Relaxed structures: Ba3Sr4O7

In Ba3Sr4O7, every Sr atom was replaced by Mg or Ca. Each began in the structure of Ba3Sr4O7, and the atoms and the lattice relaxed within its symmetry.

Ba3Sr4O7 (Immm), relaxed in r2SCAN+D4:
{"group": "Immm", "cell": {"a": 3.754, "b": 5.324, "c": 26.405}, "sites": [["Ba", "2a", 0, 0, 0], ["Ba", "4i", 0, 0, 0.1452], ["O", "2d", 0, 0.5, 0], ["O", "4j", 0, 0.5, 0.1403], ["O", "4j", 0, 0.5, 0.2779], ["O", "4j", 0, 0.5, 0.4264], ["Sr", "4i", 0, 0, 0.2852], ["Sr", "4i", 0, 0, 0.4283]]}

Ba3Mg4O7 (Immm), unstable to distortion according to a learned potential, relaxed in r2SCAN+D4:
{"group": "Immm", "cell": {"a": 3.514, "b": 4.673, "c": 27.901}, "sites": [["Ba", "2a", 0, 0, 0], ["Ba", "4i", 0, 0, 0.1368], ["Mg", "4i", 0, 0, 0.2633], ["Mg", "4i", 0, 0, 0.4301], ["O", "2d", 0, 0.5, 0], ["O", "4j", 0, 0.5, 0.109], ["O", "4j", 0, 0.5, 0.2658], ["O", "4j", 0, 0.5, 0.427]]}

Ba3Ca4O7 (Immm), unstable to distortion according to a learned potential, relaxed in r2SCAN+D4:
{"group": "Immm", "cell": {"a": 3.607, "b": 5.172, "c": 25.625}, "sites": [["Ba", "2a", 0, 0, 0], ["Ba", "4i", 0, 0, 0.1475], ["Ca", "4i", 0, 0, 0.2842], ["Ca", "4i", 0, 0, 0.4277], ["O", "2d", 0, 0.5, 0], ["O", "4j", 0, 0.5, 0.1373], ["O", "4j", 0, 0.5, 0.2711], ["O", "4j", 0, 0.5, 0.4245]]}

Ba3Ca4O7 (Immm), held on the lattice of Ba3Sr4O7, relaxed in r2SCAN+D4:
{"group": "Immm", "cell": {"a": 3.754, "b": 5.324, "c": 26.405}, "sites": [["Ba", "2a", 0, 0, 0], ["Ba", "4i", 0, 0, 0.1446], ["Ca", "4i", 0, 0, 0.2812], ["Ca", "4i", 0, 0, 0.4272], ["O", "2d", 0, 0.5, 0], ["O", "4j", 0, 0.5, 0.1355], ["O", "4j", 0, 0.5, 0.2715], ["O", "4j", 0, 0.5, 0.425]]}
